Crystal record: La8Bi2AsP3Te2 (C2/m)

This crystal was modelled from La4SbAs2Te (P2/m) by replacing Sb by Bi, then replacing 75% of the As by P in an ordered pattern.

We optimised the atoms and lattice with plane-wave r2SCAN in our DFT code, keeping the symmetry. For comparison we relaxed it with the hybrid HSE06 (our DFT code) and PBEsol (our DFT code).

Computing times, on virtual CPUs of a shared AMD EPYC server
Method | k-points | One run
r2SCAN (our DFT code) | 4×4×4 | 94 s on 2 CPUs
r2SCAN (VASP) | 4×4×4 | not given
PBEsol (our DFT code) | 4×4×4 | 1.9 min on 1 CPU
r2SCAN+SOC (our DFT code) | 4×4×4 | 2 min on 6 CPUs
HSE12s (our DFT code) | 4×4×4 | 85 s on 8 CPUs
HSE06 (our DFT code) | 4×4×4 | 94 s on 8 CPUs
One run is the wall time to compute the 16-atom cell from scratch, at fixed geometry with those k-points, plus any analysis of its bands, orbitals and charges, which differs between methods.

The formation energy's elemental references include orthorhombic P. HSE06 tends to make a metal's bands too wide and its moments too large, so a GGA is often nearer to measurement. The density of states is a broadened average over interpolated bands, and can be 20% or more from the value at the Fermi level itself. The k-mesh alone can make changes of about 3% in the density of states, so its trend here is hardly resolved.

data_La8Bi2AsP3Te2
_symmetry_space_group_name_H-M 'C2/m'
_symmetry_Int_Tables_number 12
_cell_length_a 15.398
_cell_length_b 8.89
_cell_length_c 9.022
_cell_angle_alpha 90
_cell_angle_beta 124.73
_cell_angle_gamma 90
loop_
_atom_site_label
_atom_site_fract_x
_atom_site_fract_y
_atom_site_fract_z
P1 0.25 0.25 0.5
P2 0 0 0.5
As1 0 0.5 0.5
Bi1 0 0 0
Bi2 0 0.5 0
Te1 0.25 0.25 0
La1 0.2412 0 0.7212
La2 0.2567 0 0.2771
La3 0.0095 0.2479 0.2747

Property | Method and value
Formation energy (eV/atom) | r2SCAN gives −1.737, HSE06 gives −1.721, PBEsol gives −1.479
Volume per atom (Å³) | r2SCAN gives 31.72, HSE06 gives 31.29, PBEsol gives 30.31
Bulk modulus (GPa) | HSE06 gives 65, PBEsol gives 67
Density of states within 0.4 eV of E_F (states/eV per atom) | r2SCAN gives 0.33, HSE06 gives 0.28, PBEsol gives 0.35

It has no band gap in r2SCAN, and the states at the Fermi level are mainly La d. It has none in HSE12s or HSE06 either.

At 0 K, PBEsol finds no imaginary vibration at the zone centre.